Computed properties of Al6N5P (P3m1)

The starting structure is that of AlN (P6_3mc), with 1/6 of the N replaced by P in one ordered arrangement.

How was it computed?
Structure relaxed by PBEsol in the program VASP. Relaxed separately: the machine-learned potential PET-MAD-S 1.6.

Computing times, on virtual CPUs of a shared server
Method | k-points | One run
PBEsol (VASP) | 11×11×2 | 2.1 min on 1 CPU
r2SCAN (VASP) | 11×11×2 | 14 min on 1 CPU
PET-MAD-S 1.6 | n/a | under 1 s on 1 CPU
One run is the wall time to compute the 12-atom cell from scratch, at fixed geometry with those k-points, plus any analysis of its bands, orbitals and charges, which differs between methods.

The density of states is a broadened average over interpolated bands, and can be 20% or more from the value at the Fermi level itself. The formation energy's elemental references include orthorhombic P.

What does the calculation predict?
Formation energy (eV/atom): PBEsol gives −1.190, PET-MAD-S 1.6 gives −1.336
Volume per atom (Å³): PBEsol gives 11.74, PET-MAD-S 1.6 gives 11.68
Bulk modulus (GPa): PET-MAD-S 1.6 gives 163
Density of states within 0.4 eV of E_F (states/eV per atom): PBEsol gives 0.08

It has no band gap in PBEsol.

What is known of its stability?
At 0 K, PET-MAD-S 1.6 finds no imaginary vibration in a supercell of 48 atoms.

Where are the atoms?
data_Al6N5P
_symmetry_space_group_name_H-M 'P3m1'
_symmetry_Int_Tables_number 156
_cell_length_a 3.203
_cell_length_b 3.203
_cell_length_c 15.862
_cell_angle_alpha 90
_cell_angle_beta 90
_cell_angle_gamma 120
loop_
_atom_site_label
_atom_site_fract_x
_atom_site_fract_y
_atom_site_fract_z
N1 0.3333 0.6667 0.7064
N2 0.6667 0.3333 0.8613
N3 0.3333 0.6667 0.3967
N4 0.6667 0.3333 0.5516
N5 0.3333 0.6667 0.016
Al1 0.3333 0.6667 0.8264
Al2 0.6667 0.3333 0.6717
Al3 0.3333 0.6667 0.5171
Al4 0.6667 0.3333 0.3625
Al5 0.3333 0.6667 0.1359
Al6 0.6667 0.3333 0.9813
P1 0.6667 0.3333 0.2131